Relaxed structures: InGa2BN4

Hydrostatic pressure was applied to InGa2BN4. The atoms and the lattice relaxed at each pressure.

InGa2BN4 (P3m1), at 4 GPa, relaxed in r2SCAN:
{"group": "P3m1", "cell": {"a": 3.112, "c": 10.316}, "sites": [["B", "1a", 0, 0, 0.0027], ["Ga", "1a", 0, 0, 0.513], ["Ga", "1b", "1/3", "2/3", 0.7659], ["In", "1b", "1/3", "2/3", 0.2398], ["N", "1a", 0, 0, 0.1449], ["N", "1a", 0, 0, 0.6972], ["N", "1b", "1/3", "2/3", 0.4448], ["N", "1b", "1/3", "2/3", 0.9516]]}

InGa2BN4 (P3m1), at 8 GPa, relaxed in r2SCAN:
{"group": "P3m1", "cell": {"a": 3.089, "c": 10.274}, "sites": [["B", "1a", 0, 0, 0.0022], ["Ga", "1a", 0, 0, 0.5133], ["Ga", "1b", "1/3", "2/3", 0.7662], ["In", "1b", "1/3", "2/3", 0.2403], ["N", "1a", 0, 0, 0.1445], ["N", "1a", 0, 0, 0.6971], ["N", "1b", "1/3", "2/3", 0.4447], ["N", "1b", "1/3", "2/3", 0.9516]]}

InGa2BN4 (P3m1), at 12 GPa, relaxed in r2SCAN:
{"group": "P3m1", "cell": {"a": 3.067, "c": 10.237}, "sites": [["B", "1a", 0, 0, 0.0016], ["Ga", "1a", 0, 0, 0.5136], ["Ga", "1b", "1/3", "2/3", 0.7664], ["In", "1b", "1/3", "2/3", 0.2409], ["N", "1a", 0, 0, 0.1441], ["N", "1a", 0, 0, 0.6971], ["N", "1b", "1/3", "2/3", 0.4448], ["N", "1b", "1/3", "2/3", 0.9516]]}
